Relaxed structures: CuBiSCl2

The amount of Zr in CuBiSCl2 was varied, by putting it in place of one Bi atom in cells of 30 and 20 atoms. In each cell the atoms and the lattice relaxed.

Zr substituting for Bi in CuBiSCl2 (Cmcm), 16.7% Zr, spin-polarized, relaxed in r2SCAN+D3(BJ) (VASP):
{"group": "Amm2", "cell": {"a": 8.397, "b": 12.035, "c": 12.55}, "sites": [["Bi", "2a", 0, 0, 0.0365], ["Bi", "4d", 0, 0.1632, 0.541], ["Bi", "4e", 0.5, 0.1678, 0.1284], ["Cl", "4c", 0.197, 0, 0.6966], ["Cl", "4c", 0.3101, 0, 0.9705], ["Cl", "8f", 0.1852, 0.1613, 0.1819], ["Cl", "8f", 0.3222, 0.1447, 0.4974], ["Cu", "4c", 0.2428, 0, 0.3224], ["Cu", "8f", 0.2486, 0.1564, 0.8297], ["S", "2a", 0, 0, 0.3959], ["S", "2b", 0.5, 0, 0.2676], ["S", "4d", 0, 0.1753, 0.8975], ["S", "4e", 0.5, 0.1677, 0.7641], ["Zr", "2b", 0.5, 0, 0.6231]]}

Zr substituting for Bi in CuBiSCl2 (Cmcm), 16.7% Zr, spin-polarized, relaxed in PBE+D3(BJ) (VASP):
{"group": "Amm2", "cell": {"a": 8.38, "b": 12.08, "c": 12.475}, "sites": [["Bi", "2a", 0, 0, 0.0395], ["Bi", "4d", 0, 0.1624, 0.5443], ["Bi", "4e", 0.5, 0.1679, 0.1236], ["Cl", "4c", 0.197, 0, 0.6965], ["Cl", "4c", 0.312, 0, 0.9743], ["Cl", "8f", 0.185, 0.1645, 0.1832], ["Cl", "8f", 0.3239, 0.1428, 0.497], ["Cu", "4c", 0.2439, 0, 0.3223], ["Cu", "8f", 0.2466, 0.1608, 0.8278], ["S", "2a", 0, 0, 0.3963], ["S", "2b", 0.5, 0, 0.2643], ["S", "4d", 0, 0.1749, 0.8996], ["S", "4e", 0.5, 0.165, 0.7625], ["Zr", "2b", 0.5, 0, 0.6215]]}

Zr substituting for Bi in CuBiSCl2 (Cmcm), 25% Zr, spin-polarized, relaxed in r2SCAN+D3(BJ) (VASP):
20
Lattice="2.0175 6.1922 0 -8.0663 -0.001 0 4.0331 0.0005 8.3574" pbc="T T T"
Cl -4.35 4.249 0.585
Cl 0.252 4.253 0.591
S -4.087 0.874 2.089
S 0.02 0.916 2.089
Bi -2.022 2.515 2.089
Zr -6.079 2.685 2.089
Cl -4.35 4.249 3.594
Cl 0.252 4.253 3.588
Cu -4.048 0.135 4.198
Cu 0.172 0.07 4.226
Cl 2.003 1.74 4.607
Cl -2.048 1.839 4.748
Bi -0.003 3.6 6.239
S -2.022 5.384 6.188
Bi 4.03 3.601 6.297
S 2.011 5.384 6.348
Cl 1.985 1.839 7.788
Cl -2.031 1.74 7.93
Cu -3.861 0.07 8.31
Cu -0.014 0.136 8.338

Zr substituting for Bi in CuBiSCl2 (Cmcm), 25% Zr, spin-polarized, relaxed in PBE+D3(BJ) (VASP):
20
Lattice="2.0246 6.1626 0 -8.0839 -0.0045 0 4.0419 0.0022 8.3399" pbc="T T T"
Cu -4.053 0.093 0.002
Cl -4.358 4.22 0.599
Cl 0.275 4.24 0.602
S -4.115 0.892 2.085
S 0.048 0.936 2.085
Bi -2.019 2.547 2.085
Zr -6.089 2.698 2.085
Cl -4.358 4.22 3.571
Cl 0.275 4.24 3.568
Cu -4.053 0.093 4.167
Cu 0.109 0.109 4.24
Cl 2.007 1.74 4.595
Cl -2.027 1.815 4.739
Bi 0.002 3.544 6.241
S -2.021 5.339 6.172
Bi 4.044 3.546 6.269
S 2.021 5.341 6.338
Cl 2.015 1.817 7.771
Cl -2.035 1.738 7.915
Cu -3.933 0.107 8.269
